Relaxed structures: MgRh2In

In MgRh2In, one Rh atom in 16 was replaced by Ag or Pt. All runs used one cell of 32 atoms, in which the atoms and the lattice relaxed.

MgRh2In (Fm-3m), relaxed in r2SCAN (VASP):
{"group": "Fm-3m", "cell": {"a": 6.297}, "sites": [["In", "4b", 0, 0, 0.5], ["Mg", "4a", 0, 0, 0], ["Rh", "8c", 0.25, 0.25, 0.25]]}

MgRh2In (Fm-3m), relaxed in PBEsol (VASP):
{"group": "Fm-3m", "cell": {"a": 6.269}, "sites": [["In", "4b", 0, 0, 0.5], ["Mg", "4a", 0, 0, 0], ["Rh", "8c", 0.25, 0.25, 0.25]]}

Ag substituting for Rh in MgRh2In (Fm-3m), 1 in 16, relaxed in r2SCAN (VASP):
{"group": "F-43m", "cell": {"a": 12.631}, "sites": [["Ag", "4a", 0, 0, 0], ["In", "16e", 0.1246, 0.1246, 0.3754], ["In", "16e", 0.1276, 0.1276, 0.8724], ["Mg", "16e", 0.1244, 0.1244, 0.6244], ["Mg", "16e", 0.1281, 0.1281, 0.1281], ["Rh", "4b", 0, 0, 0.5], ["Rh", "4c", 0.25, 0.25, 0.25], ["Rh", "4d", 0.25, 0.25, 0.75], ["Rh", "24f", 0, 0, 0.2478], ["Rh", "24g", 0.0002, 0.25, 0.25]]}

Ag substituting for Rh in MgRh2In (Fm-3m), 1 in 16, relaxed in PBEsol (VASP):
{"group": "F-43m", "cell": {"a": 12.575}, "sites": [["Ag", "4a", 0, 0, 0], ["In", "16e", 0.1247, 0.1247, 0.3753], ["In", "16e", 0.1275, 0.1275, 0.8725], ["Mg", "16e", 0.1244, 0.1244, 0.6244], ["Mg", "16e", 0.1278, 0.1278, 0.1278], ["Rh", "4b", 0, 0, 0.5], ["Rh", "4c", 0.25, 0.25, 0.25], ["Rh", "4d", 0.25, 0.25, 0.75], ["Rh", "24f", 0, 0, 0.2479], ["Rh", "24g", 0.0001, 0.25, 0.25]]}

Pt substituting for Rh in MgRh2In (Fm-3m), 1 in 16, relaxed in r2SCAN (VASP):
{"group": "F-43m", "cell": {"a": 12.606}, "sites": [["In", "16e", 0.125, 0.125, 0.375], ["In", "16e", 0.1264, 0.1264, 0.8736], ["Mg", "16e", 0.1247, 0.1247, 0.6247], ["Mg", "16e", 0.1258, 0.1258, 0.1258], ["Pt", "4a", 0, 0, 0], ["Rh", "4b", 0, 0, 0.5], ["Rh", "4c", 0.25, 0.25, 0.25], ["Rh", "4d", 0.25, 0.25, 0.75], ["Rh", "24f", 0, 0, 0.2491], ["Rh", "24g", 0.0001, 0.25, 0.25]]}

Pt substituting for Rh in MgRh2In (Fm-3m), 1 in 16, relaxed in PBEsol (VASP):
{"group": "F-43m", "cell": {"a": 12.552}, "sites": [["In", "16e", 0.125, 0.125, 0.375], ["In", "16e", 0.1264, 0.1264, 0.8736], ["Mg", "16e", 0.1247, 0.1247, 0.6247], ["Mg", "16e", 0.1259, 0.1259, 0.1259], ["Pt", "4a", 0, 0, 0], ["Rh", "4b", 0, 0, 0.5], ["Rh", "4c", 0.25, 0.25, 0.25], ["Rh", "4d", 0.25, 0.25, 0.75], ["Rh", "24f", 0, 0, 0.249], ["Rh", "24g", 0.0001, 0.25, 0.25]]}
